Crystal record: Sn4SiGe (P4/mmm)

Sn4SiGe was derived from Mg4SiGe (P4/mmm) by replacing Mg by Sn.

Method
VASP relaxed the cell in PBE, with PBE PAW potentials (Si, Ge_d, Sn_d), a 500 eV cutoff, Gaussian smearing of 0.1 eV. A copy was also relaxed with the machine-learned potential PET-OMat-S.

Computing times, on virtual CPUs of a shared server
Method | k-points | One run
PBE (VASP) | 9×9×6 | 3.4 min on 1 CPU
PET-OMat-S | n/a | under 1 s on 1 CPU
One run is the wall time to compute the 6-atom cell from scratch, at fixed geometry with those k-points, plus any analysis of its bands, orbitals and charges, which differs between methods.

A machine-learned potential finds that this structure, once disturbed, distorts and gains at least 58 meV per atom. The density of states is a broadened average over interpolated bands, and can be 20% or more from the value at the Fermi level itself.

Structure
The crystal is tetragonal (P4/mmm). Its primitive cell in JSON:
{"lattice_angstrom": [[4.8461, 0.0, 0.0], [0.0, 0.0, -4.8461], [0.0, 7.0224, 0.0]], "species": ["Sn", "Sn", "Sn", "Sn", "Si", "Ge"], "fractional": [[0.5, 0.0, 0.7373], [0.0, 0.5, 0.2627], [0.5, 0.0, 0.2627], [0.0, 0.5, 0.7373], [0.5, 0.5, 0.5], [0.0, 0.0, 0.0]]}

Properties
Method | Formation energy (eV/atom) | Volume per atom (Å³) | Density of states at E_F (states/eV per atom)
PBE | 0.233 | 27.49 | 0.45
PET-OMat-S | 0.246 | 27.71 | n/a

It has no band gap in PBE.

Stability
At 0 K, PET-OMat-S finds almost no stiffness against one strain. In PBE it is unstable against its elements.